In3Ga2Bi5 (P4/mmm)

In3Ga2Bi5 was derived from In3Ga2Sb5 (P4/mmm; itself made from InSb by substitution) by replacing Sb by Bi.

Method
PBEsol: plane-wave DFT (VASP), gave the structure
HSE06: hybrid DFT (VASP), at the PBEsol geometry
r2SCAN: meta-GGA DFT (VASP), relaxed for itself

Computing times, on virtual CPUs of a shared Intel Xeon server
Method | k-points | One run
PBEsol (VASP) | 8×8×2 | 3.5 min on 2 CPUs
SCAN+rVV10 (VASP) | 8×8×2 | 7.9 min on 2 CPUs
r2SCAN (VASP) | 8×8×2 | 2.1 min on 8 CPUs
HSE06 (VASP) | 8×8×2 | 29 min on 16 CPUs
One run is the wall time to compute the 10-atom cell from scratch, at fixed geometry with those k-points, plus any analysis of its bands, orbitals and charges, which differs between methods. HSE06 (VASP) takes its exact exchange from every second k-point along each axis.

A machine-learned potential finds that this structure, once disturbed, distorts and gains at least 25 meV per atom. HSE06 tends to make a metal's bands too wide and its moments too large, so a GGA is often nearer to measurement. The density of states is a broadened average over interpolated bands, and can be 20% or more from the value at the Fermi level itself.

Properties
Method | Formation energy (eV/atom) | Volume per atom (Å³) | Density of states at E_F (states/eV per atom)
PBEsol | 0.054 | 26.74 | 0.52
HSE06 | n/a | n/a | 0.43
r2SCAN | 0.151 | 28.02 | 0.48

It has no band gap in PBEsol. It has none in HSE06 either. With 11×11×3 k-points in place of 8×8×2, PBEsol gives a density of states at E_F of 0.57 states/eV per atom. The machine-learned potential PET-OMAD-S has no result, as it relaxes the parent to another structure.

Stability
In PBEsol it is unstable against its elements.

Structure
The crystal is tetragonal (P4/mmm). Its primitive cell in extended XYZ format, in Å:
10
Lattice="3.7407 0 0 0 3.7407 0 0 0 19.1103" pbc="T T T"
Ga 0 0 3.762
Ga 0 0 15.349
In 0 0 0
In 0 0 7.535
In 0 0 11.575
Bi 1.87 1.87 2.07
Bi 1.87 1.87 5.447
Bi 1.87 1.87 9.555
Bi 1.87 1.87 13.663
Bi 1.87 1.87 17.04